Relaxed structures: ThO2

Hydrostatic pressure was applied to ThO2. The atoms and the lattice relaxed at each pressure.

ThO2 (Fm-3m), relaxed in r2SCAN (VASP):
{"group": "Fm-3m", "cell": {"a": 5.602}, "sites": [["O", "8c", 0.25, 0.25, 0.25], ["Th", "4a", 0, 0, 0]]}

ThO2 (Fm-3m), relaxed in PBEsol (VASP):
{"group": "Fm-3m", "cell": {"a": 5.561}, "sites": [["O", "8c", 0.25, 0.25, 0.25], ["Th", "4a", 0, 0, 0]]}

ThO2 (Fm-3m), relaxed in SCAN (VASP):
{"group": "Fm-3m", "cell": {"a": 5.594}, "sites": [["O", "8c", 0.25, 0.25, 0.25], ["Th", "4a", 0, 0, 0]]}

ThO2 (Fm-3m), at 3 GPa, relaxed in r2SCAN (VASP):
{"group": "Fm-3m", "cell": {"a": 5.575}, "sites": [["O", "8c", 0.25, 0.25, 0.25], ["Th", "4a", 0, 0, 0]]}

ThO2 (Fm-3m), at 3 GPa, relaxed in PBEsol (VASP):
{"group": "Fm-3m", "cell": {"a": 5.535}, "sites": [["O", "8c", 0.25, 0.25, 0.25], ["Th", "4a", 0, 0, 0]]}

ThO2 (Fm-3m), at 3 GPa, relaxed in SCAN (VASP):
{"group": "Fm-3m", "cell": {"a": 5.568}, "sites": [["O", "8c", 0.25, 0.25, 0.25], ["Th", "4a", 0, 0, 0]]}

ThO2 (Fm-3m), at 6 GPa, relaxed in r2SCAN (VASP):
{"group": "Fm-3m", "cell": {"a": 5.55}, "sites": [["O", "8c", 0.25, 0.25, 0.25], ["Th", "4a", 0, 0, 0]]}

ThO2 (Fm-3m), at 6 GPa, relaxed in PBEsol (VASP):
{"group": "Fm-3m", "cell": {"a": 5.51}, "sites": [["O", "8c", 0.25, 0.25, 0.25], ["Th", "4a", 0, 0, 0]]}

ThO2 (Fm-3m), at 6 GPa, relaxed in SCAN (VASP):
{"group": "Fm-3m", "cell": {"a": 5.543}, "sites": [["O", "8c", 0.25, 0.25, 0.25], ["Th", "4a", 0, 0, 0]]}

ThO2 (Fm-3m), at 9 GPa, relaxed in r2SCAN (VASP):
{"group": "Fm-3m", "cell": {"a": 5.526}, "sites": [["O", "8c", 0.25, 0.25, 0.25], ["Th", "4a", 0, 0, 0]]}

ThO2 (Fm-3m), at 9 GPa, relaxed in PBEsol (VASP):
{"group": "Fm-3m", "cell": {"a": 5.487}, "sites": [["O", "8c", 0.25, 0.25, 0.25], ["Th", "4a", 0, 0, 0]]}

ThO2 (Fm-3m), at 9 GPa, relaxed in SCAN (VASP):
{"group": "Fm-3m", "cell": {"a": 5.519}, "sites": [["O", "8c", 0.25, 0.25, 0.25], ["Th", "4a", 0, 0, 0]]}

ThO2 (Fm-3m), at 12 GPa, relaxed in r2SCAN (VASP):
{"group": "Fm-3m", "cell": {"a": 5.504}, "sites": [["O", "8c", 0.25, 0.25, 0.25], ["Th", "4a", 0, 0, 0]]}

ThO2 (Fm-3m), at 12 GPa, relaxed in PBEsol (VASP):
{"group": "Fm-3m", "cell": {"a": 5.465}, "sites": [["O", "8c", 0.25, 0.25, 0.25], ["Th", "4a", 0, 0, 0]]}

ThO2 (Fm-3m), at 12 GPa, relaxed in SCAN (VASP):
{"group": "Fm-3m", "cell": {"a": 5.497}, "sites": [["O", "8c", 0.25, 0.25, 0.25], ["Th", "4a", 0, 0, 0]]}
